Relaxed structures: Ba3SrPt3

Films of Ba3SrPt3 were cut with (0001) or (11-20) faces. Each has the bulk's composition, and bare surfaces. Indices refer to the conventional cell of the ordered crystal (R-3). The in-plane lattice was held at the bulk's, and all atoms relaxed.

Ba3SrPt3 (R-3), relaxed in r2SCAN+SOC:
{"group": "R-3", "cell": {"a": 9.501, "c": 18.303}, "sites": [["Ba", "18f", 0.0212, 0.2839, 0.0999], ["Pt", "18f", 0.0043, 0.3945, 0.9408], ["Sr", "6c", 0, 0, 0.3271]]}

The (0001) surface of Ba3SrPt3 (R-3), 12.0 Å film, relaxed in r2SCAN:
28
Lattice="9.4669 0 0 -4.7335 8.1986 0 0 0 22.6106" pbc="T T F"
Ba 3.389 0.363 6.413
Ba 7.458 2.753 6.413
Ba 3.353 5.082 6.413
Pt 1.102 2.72 7.196
Pt -2.929 5.884 7.196
Pt 1.827 7.793 7.196
Sr 0 0 8.303
Sr 0 5.466 8.377
Pt -1.101 2.776 9.334
Pt 2.88 5.857 9.334
Pt -1.779 7.764 9.334
Ba 6.134 0.571 10.068
Ba 2.161 2.601 10.068
Ba 5.906 5.027 10.068
Ba -1.172 3.172 12.543
Ba 2.572 5.597 12.543
Ba -1.4 7.628 12.543
Pt 6.513 0.434 13.276
Pt 1.853 2.341 13.276
Pt 5.834 5.423 13.276
Sr 4.733 2.733 14.234
Sr 0 0 14.308
Pt 2.906 0.406 15.414
Pt 7.662 2.314 15.414
Pt 3.632 5.479 15.414
Ba 1.38 3.116 16.198
Ba -2.725 5.445 16.198
Ba 1.345 7.836 16.198

The (0001) surface of Ba3SrPt3 (R-3), 12.0 Å film, relaxed in PBEsol:
28
Lattice="9.3295 0 0 -4.6647 8.0796 0 0 0 22.6106" pbc="T T F"
Ba 3.339 0.37 6.499
Ba 7.34 2.706 6.499
Ba 3.316 5.003 6.499
Pt 1.097 2.682 7.29
Pt -2.891 5.789 7.29
Pt 1.794 7.689 7.29
Sr 0 0 8.379
Sr 0 5.386 8.426
Pt -1.086 2.738 9.364
Pt 2.836 5.77 9.364
Pt -1.751 7.651 9.364
Ba 6.035 0.577 10.098
Ba 2.146 2.564 10.098
Ba 5.812 4.939 10.098
Ba -1.148 3.141 12.513
Ba 2.518 5.515 12.513
Ba -1.371 7.503 12.513
Pt 6.415 0.429 13.247
Pt 1.828 2.309 13.247
Pt 5.751 5.341 13.247
Sr 0 0 14.232
Sr 4.665 2.693 14.185
Pt 2.871 0.391 15.321
Pt 7.555 2.291 15.321
Pt 3.568 5.398 15.321
Ba 1.349 3.076 16.112
Ba -2.675 5.373 16.112
Ba 1.326 7.709 16.112

The (0001) surface of Ba3SrPt3 (R-3), 12.0 Å film, relaxed in r2SCAN+SOC:
28
Lattice="9.5057 0 0 -4.7528 8.2322 0 0 0 22.6106" pbc="T T F"
Ba 3.407 0.369 6.429
Ba 7.482 2.766 6.429
Ba 3.369 5.097 6.429
Pt 1.067 2.733 7.255
Pt -2.92 5.941 7.255
Pt 1.852 7.79 7.255
Sr 0 0 8.319
Sr 0 5.488 8.394
Pt -1.078 2.787 9.32
Pt 2.878 5.905 9.32
Pt -1.8 7.772 9.32
Ba 6.161 0.589 10.084
Ba 2.183 2.602 10.084
Ba 5.915 5.041 10.084
Ba -1.162 3.191 12.527
Ba 2.57 5.631 12.527
Ba -1.409 7.643 12.527
Pt 6.553 0.46 13.29
Pt 1.874 2.327 13.29
Pt 5.831 5.445 13.29
Sr 4.753 2.744 14.217
Sr 0 0 14.291
Pt 2.901 0.442 15.355
Pt 7.672 2.291 15.355
Pt 3.685 5.499 15.355
Ba 1.384 3.135 16.182
Ba -2.729 5.466 16.182
Ba 1.346 7.863 16.182

The (11-20) surface of Ba3SrPt3 (R-3), 9.3 Å film, relaxed in r2SCAN:
28
Lattice="8.2199 0.024 0 -2.7189 12.2392 0 0 0 21.9052" pbc="T T F"
Ba 3.465 11.193 6.512
Pt 1.253 9.177 6.918
Ba 2.387 2.848 7.396
Ba 6.423 7.557 7.874
Pt 0.024 0.779 8.364
Sr -0.369 10.961 8.439
Sr 6.456 3.276 8.673
Pt 4.141 5.353 8.788
Pt 4.984 10.388 8.991
Ba 2.584 8.35 9.503
Pt 3.772 2.986 10.182
Ba 5.559 0.2 10.477
Pt -0.454 7.965 10.605
Ba 1.37 5.037 10.807
Ba 1.38 1.094 11.098
Pt 0.486 10.406 11.3
Ba 5.411 5.956 11.428
Pt 7.198 3.17 11.723
Ba 5.667 10.045 12.402
Pt 3.268 8.006 12.914
Pt 6.829 0.802 13.117
Sr 4.515 2.88 13.232
Pt 2.727 5.353 13.541
Sr 0.4 7.41 13.466
Ba 1.828 10.838 14.031
Ba 0.364 3.283 14.509
Pt -1.221 9.194 14.987
Ba 4.787 7.202 15.394

The (11-20) surface of Ba3SrPt3 (R-3), 9.3 Å film, relaxed in PBEsol:
28
Lattice="8.0728 -0.0012 0 -2.7072 12.0366 0 0 0 21.9052" pbc="T T F"
Ba 3.445 10.987 6.623
Pt 1.251 9.042 6.979
Ba 2.345 2.713 7.477
Ba 6.236 7.402 7.812
Pt 0.037 0.728 8.488
Sr -0.341 10.734 8.583
Sr 6.336 3.191 8.682
Pt 4.007 5.211 8.759
Pt 4.915 10.114 9.096
Ba 2.516 8.175 9.52
Pt 3.724 2.893 10.223
Ba 5.502 0.151 10.546
Pt -0.556 7.887 10.489
Ba 1.303 4.945 10.725
Ba 1.38 1.073 11.18
Ba 5.253 5.865 11.359
Pt 0.531 10.167 11.416
Pt 7.032 3.124 11.682
Ba 5.532 9.878 12.385
Pt 3.133 7.94 12.809
Pt 6.749 0.806 13.146
Sr 4.42 2.826 13.223
Sr 0.316 7.32 13.322
Pt 2.646 5.289 13.417
Ba 1.813 10.651 14.093
Ba 0.338 3.305 14.428
Pt -1.275 9.012 14.926
Ba 4.604 7.066 15.282

The (11-20) surface of Ba3SrPt3 (R-3), 9.3 Å film, relaxed in r2SCAN+SOC:
28
Lattice="8.2035 -0.0208 0 -2.7801 12.2444 0 0 0 21.9052" pbc="T T F"
Ba 3.405 11.159 6.493
Pt 1.184 9.149 6.915
Ba 2.366 2.835 7.377
Ba 6.366 7.534 7.867
Pt 0.011 0.77 8.35
Sr -0.406 10.97 8.434
Sr 6.434 3.236 8.667
Pt 4.096 5.298 8.787
Pt 4.926 10.391 8.993
Ba 2.537 8.333 9.501
Pt 3.755 2.973 10.172
Ba 5.542 0.172 10.478
Pt -0.492 7.975 10.604
Ba 1.346 5.027 10.816
Ba 1.366 1.085 11.089
Pt 0.424 10.381 11.301
Ba 5.373 5.919 11.427
Pt 7.16 3.118 11.733
Ba 5.598 10.003 12.404
Pt 3.209 7.944 12.912
Pt 6.819 0.793 13.118
Sr 4.481 2.855 13.238
Sr 0.337 7.386 13.471
Pt 2.7 5.342 13.555
Ba 1.769 10.801 14.038
Ba 0.345 3.277 14.528
Pt -1.253 9.207 14.991
Ba 4.73 7.176 15.412
